Relaxed structures: GdAuIn

In GdAuIn, every Gd atom was replaced by Y, La or Tb. Each began in the structure of GdAuIn, and the atoms and the lattice relaxed within its symmetry.

YAuIn (P-62m), relaxed in PBE (VASP):
{"group": "P-62m", "cell": {"a": 7.732, "c": 4.04}, "sites": [["Au", "1b", 0, 0, 0.5], ["Au", "2c", "1/3", "2/3", 0], ["In", "3f", 0, 0.7403, 0], ["Y", "3g", 0, 0.4049, 0.5]]}

LaAuIn (P-62m), relaxed in PBE (VASP):
{"group": "P-62m", "cell": {"a": 7.897, "c": 4.307}, "sites": [["Au", "1b", 0, 0, 0.5], ["Au", "2c", "1/3", "2/3", 0], ["In", "3f", 0, 0.752, 0], ["La", "3g", 0, 0.4129, 0.5]]}

LaAuIn (P-62m), held on the lattice of GdAuIn, relaxed in PBE (VASP):
{"group": "P-62m", "cell": {"a": 7.779, "c": 4.091}, "sites": [["Au", "1b", 0, 0, 0.5], ["Au", "2c", "1/3", "2/3", 0], ["In", "3f", 0, 0.7483, 0], ["La", "3g", 0, 0.4107, 0.5]]}
